Computed properties of Ti3RhCo2Ir6 (P2/m)

This crystal was modelled from Ti3RhCo8 (P2/m; itself made from TiCo3 by substitution) by replacing 75% of the Co by Ir in an ordered pattern.

Method
r2SCAN: meta-GGA DFT (our DFT code), gave the structure
HSE06: hybrid DFT (our DFT code), relaxed for itself
PET-OMat-S: machine-learned potential, relaxed for itself

Computing times, on virtual CPUs of a shared AMD EPYC server
Method | k-points | One run
r2SCAN (our DFT code) | 6×8×4 | 2.2 min on 1 CPU
mBEEF (VASP) | 6×8×4 | not given
HSE06 (our DFT code) | 6×8×4 | 63 s on 8 CPUs
HSE12s (our DFT code) | 6×8×4 | 92 s on 8 CPUs
PET-OMat-S | n/a | under 1 s on 1 CPU
One run is the wall time to compute the 12-atom cell from scratch, at fixed geometry with those k-points, plus any analysis of its bands, orbitals and charges, which differs between methods.

The properties listed below are for a state with no moment on Co. HSE06 tends to make a metal's bands too wide and its moments too large, so a GGA is often nearer to measurement. The density of states is a broadened average over interpolated bands, and can be 20% or more from the value at the Fermi level itself.

Structure
The crystal is monoclinic (P2/m). Its primitive cell in fractional coordinates:
a, b, c = 5.345, 3.814, 8.381 Å; α, β, γ = 90°, 107.2°, 90°
Ti 0 0 0
Ti 0.3332 0 0.6689
Ti 0.6668 0 0.3311
Ir 0.8262 0 0.6726
Ir 0.1653 0.5 0.8386
Ir 0.1738 0 0.3274
Ir 0.5 0.5 0.5
Ir 0.5 0 0
Ir 0.8347 0.5 0.1614
Co 0.662 0.5 0.8333
Co 0.338 0.5 0.1667
Rh 0 0.5 0.5

Properties
Property | Method and value
Formation energy (eV/atom) | r2SCAN gives −0.630, HSE06 gives −0.625, PET-OMat-S gives −0.618
Volume per atom (Å³) | r2SCAN gives 13.60, HSE06 gives 13.44, PET-OMat-S gives 13.88
Bulk modulus (GPa) | r2SCAN gives 292, PET-OMat-S gives 252
Density of states within 0.4 eV of E_F (states/eV per atom) | r2SCAN gives 0.82, HSE06 gives 0.52
Shear modulus (GPa) | r2SCAN gives 161, PET-OMat-S gives 142

It has no band gap in r2SCAN, and the states at the Fermi level are mainly Ir d and Co d. It has none in HSE06 or HSE12s either.

Stability
At 0 K, PBEsol in our DFT code finds no imaginary vibration at the zone centre. Its r2SCAN energy of mixing from Ti3RhCo8 and Ti3RhIr8 in the P2/m structure is +11 meV/atom.